Relaxed structures: HfZrO4

Biaxial strain was applied to HfZrO4 in the (001) plane. Positive strain is tensile. The atoms and the rest of the lattice relaxed, so that the only stress is the imposed one.

HfZrO4 (I-4m2), relaxed in r2SCAN (VASP):
{"group": "I-4m2", "cell": {"a": 3.996, "c": 10.596}, "sites": [["Hf", "2d", 0, 0.5, 0.75], ["O", "4e", 0, 0, 0.204], ["O", "4f", 0, 0.5, 0.5504], ["Zr", "2a", 0, 0, 0]]}

HfZrO4 (I-4m2), relaxed in vdW-DF-C09 (SIESTA):
{"group": "I-4m2", "cell": {"a": 4.002, "c": 10.585}, "sites": [["Hf", "2d", 0, 0.5, 0.75], ["O", "4e", 0, 0, 0.2038], ["O", "4f", 0, 0.5, 0.5494], ["Zr", "2a", 0, 0, 0]]}

HfZrO4 (I-4m2), -1.5% biaxial strain in the (001) plane, relaxed in r2SCAN (VASP):
{"group": "I-4m2", "cell": {"a": 3.936, "c": 10.803}, "sites": [["Hf", "2d", 0, 0.5, 0.75], ["O", "4e", 0, 0, 0.2015], ["O", "4f", 0, 0.5, 0.5528], ["Zr", "2a", 0, 0, 0]]}

HfZrO4 (I-4m2), -1.5% biaxial strain in the (001) plane, relaxed in vdW-DF-C09 (SIESTA):
{"group": "I-4m2", "cell": {"a": 3.942, "c": 10.792}, "sites": [["Hf", "2d", 0, 0.5, 0.75], ["O", "4e", 0, 0, 0.2011], ["O", "4f", 0, 0.5, 0.5521], ["Zr", "2a", 0, 0, 0]]}

HfZrO4 (I-4m2), -0.75% biaxial strain in the (001) plane, relaxed in r2SCAN (VASP):
{"group": "I-4m2", "cell": {"a": 3.966, "c": 10.697}, "sites": [["Hf", "2d", 0, 0.5, 0.75], ["O", "4e", 0, 0, 0.2027], ["O", "4f", 0, 0.5, 0.5516], ["Zr", "2a", 0, 0, 0]]}

HfZrO4 (I-4m2), -0.75% biaxial strain in the (001) plane, relaxed in PBEsol (VASP):
{"group": "I-4m2", "cell": {"a": 3.956, "c": 10.669}, "sites": [["Hf", "2d", 0, 0.5, 0.75], ["O", "4e", 0, 0, 0.2023], ["O", "4f", 0, 0.5, 0.5514], ["Zr", "2a", 0, 0, 0]]}

HfZrO4 (I-4m2), -0.75% biaxial strain in the (001) plane, relaxed in vdW-DF-C09 (SIESTA):
{"group": "I-4m2", "cell": {"a": 3.972, "c": 10.681}, "sites": [["Hf", "2d", 0, 0.5, 0.75], ["O", "4e", 0, 0, 0.2025], ["O", "4f", 0, 0.5, 0.5507], ["Zr", "2a", 0, 0, 0]]}

HfZrO4 (I-4m2), +0.75% biaxial strain in the (001) plane, relaxed in r2SCAN (VASP):
{"group": "I-4m2", "cell": {"a": 4.026, "c": 10.499}, "sites": [["Hf", "2d", 0, 0.5, 0.75], ["O", "4e", 0, 0, 0.2051], ["O", "4f", 0, 0.5, 0.5492], ["Zr", "2a", 0, 0, 0]]}

HfZrO4 (I-4m2), +0.75% biaxial strain in the (001) plane, relaxed in PBEsol (VASP):
{"group": "I-4m2", "cell": {"a": 4.016, "c": 10.466}, "sites": [["Hf", "2d", 0, 0.5, 0.75], ["O", "4e", 0, 0, 0.2049], ["O", "4f", 0, 0.5, 0.5488], ["Zr", "2a", 0, 0, 0]]}

HfZrO4 (I-4m2), +0.75% biaxial strain in the (001) plane, relaxed in vdW-DF-C09 (SIESTA):
{"group": "I-4m2", "cell": {"a": 4.032, "c": 10.468}, "sites": [["Hf", "2d", 0, 0.5, 0.75], ["O", "4e", 0, 0, 0.2052], ["O", "4f", 0, 0.5, 0.5479], ["Zr", "2a", 0, 0, 0]]}

HfZrO4 (I-4m2), +1.5% biaxial strain in the (001) plane, relaxed in r2SCAN (VASP):
{"group": "I-4m2", "cell": {"a": 4.056, "c": 10.407}, "sites": [["Hf", "2d", 0, 0.5, 0.75], ["O", "4e", 0, 0, 0.2063], ["O", "4f", 0, 0.5, 0.548], ["Zr", "2a", 0, 0, 0]]}

HfZrO4 (I-4m2), +1.5% biaxial strain in the (001) plane, relaxed in vdW-DF-C09 (SIESTA):
{"group": "I-4m2", "cell": {"a": 4.062, "c": 10.367}, "sites": [["Hf", "2d", 0, 0.5, 0.75], ["O", "4e", 0, 0, 0.2066], ["O", "4f", 0, 0.5, 0.5466], ["Zr", "2a", 0, 0, 0]]}

HfZrO4 (I-4m2), +1.5% biaxial strain in the (001) plane, other dimensions held, relaxed in r2SCAN (VASP):
{"group": "I-4m2", "cell": {"a": 4.056, "c": 10.596}, "sites": [["Hf", "2d", 0, 0.5, 0.75], ["O", "4e", 0, 0, 0.2043], ["O", "4f", 0, 0.5, 0.5501], ["Zr", "2a", 0, 0, 0]]}

HfZrO4 (I-4m2), +1.5% biaxial strain in the (001) plane, other dimensions held, relaxed in PBEsol (VASP):
{"group": "I-4m2", "cell": {"a": 4.046, "c": 10.565}, "sites": [["Hf", "2d", 0, 0.5, 0.75], ["O", "4e", 0, 0, 0.204], ["O", "4f", 0, 0.5, 0.5497], ["Zr", "2a", 0, 0, 0]]}

HfZrO4 (I-4m2), +1.5% biaxial strain in the (001) plane, other dimensions held, relaxed in vdW-DF-C09 (SIESTA):
{"group": "I-4m2", "cell": {"a": 4.062, "c": 10.585}, "sites": [["Hf", "2d", 0, 0.5, 0.75], ["O", "4e", 0, 0, 0.2042], ["O", "4f", 0, 0.5, 0.5491], ["Zr", "2a", 0, 0, 0]]}
